Relaxed structures: MnSbS3

One point defect at a time was put into MnSbS3: S vacancy; S-on-Sb antisite. The perfect cell has 30 atoms. Its lattice was held, and the atoms relaxed.

A neutral S vacancy in MnSbS3 (R-3), 30-atom cell, spin-polarized, relaxed in rVV10:
29
Lattice="-3.2192 5.5759 0 3.2192 5.5759 0 0 0 -17.6788" pbc="T T T"
Sb 0.015 3.731 -16.244
S -1.3 6.043 -16.079
S 1.891 7.013 -16.084
S -0.549 9.294 -16.081
Mn -3.205 5.595 -14.747
Mn 0.013 7.452 -14.711
S 1.356 6.037 -13.366
S -1.889 7 -13.386
S 0.59 9.323 -13.381
Sb 0.022 3.739 -13.239
S -0.758 5.411 -10.303
S -1.16 8.948 -10.309
Sb 3.145 5.685 -10.188
Mn 0.15 3.773 -8.781
Mn -0.158 7.32 -8.829
S 1.368 8.726 -7.862
S 1.251 2.292 -7.388
S 0.576 5.653 -7.391
Sb 0.002 11.112 -7.245
Sb -0.002 7.426 -4.442
S -0.574 1.832 -4.289
S 1.902 4.162 -4.282
S -1.351 5.128 -4.299
Mn -0.004 3.71 -2.96
Mn -0.003 11.145 -2.913
S 0.559 1.869 -1.588
S -1.877 4.148 -1.584
S 1.31 5.117 -1.588
Sb -0.003 7.43 -1.433

A neutral S-on-Sb antisite in MnSbS3 (R-3), 30-atom cell, spin-polarized, relaxed in rVV10:
30
Lattice="-3.2192 5.5759 0 3.2192 5.5759 0 0 0 -17.6788" pbc="T T T"
Sb 0 3.717 -16.207
S -1.31 6.033 -16.042
S 1.869 7.001 -16.042
S -0.559 9.27 -16.042
Mn 0 0 -14.721
Mn 0 7.435 -14.66
S 1.351 6.006 -13.328
S -1.913 6.979 -13.328
S 0.562 9.319 -13.328
Sb 0 3.717 -13.178
Sb 0 0 -10.401
S -1.283 2.3 -10.104
S 1.869 3.315 -10.104
S -0.586 5.537 -10.104
Mn 0 7.435 -8.814
Mn 0 3.717 -8.716
S 0 0 -7.646
S 1.226 2.152 -7.51
S -1.969 3.438 -7.51
S 0.743 5.562 -7.51
Sb 0 7.435 -4.508
S -0.562 1.848 -4.341
S 1.9 4.165 -4.341
S -1.338 5.139 -4.341
Mn 0 0 -2.975
Mn 0 3.717 -3.007
S 0.562 1.874 -1.627
S -1.877 4.152 -1.627
S 1.315 5.125 -1.627
Sb 0 7.435 -1.493
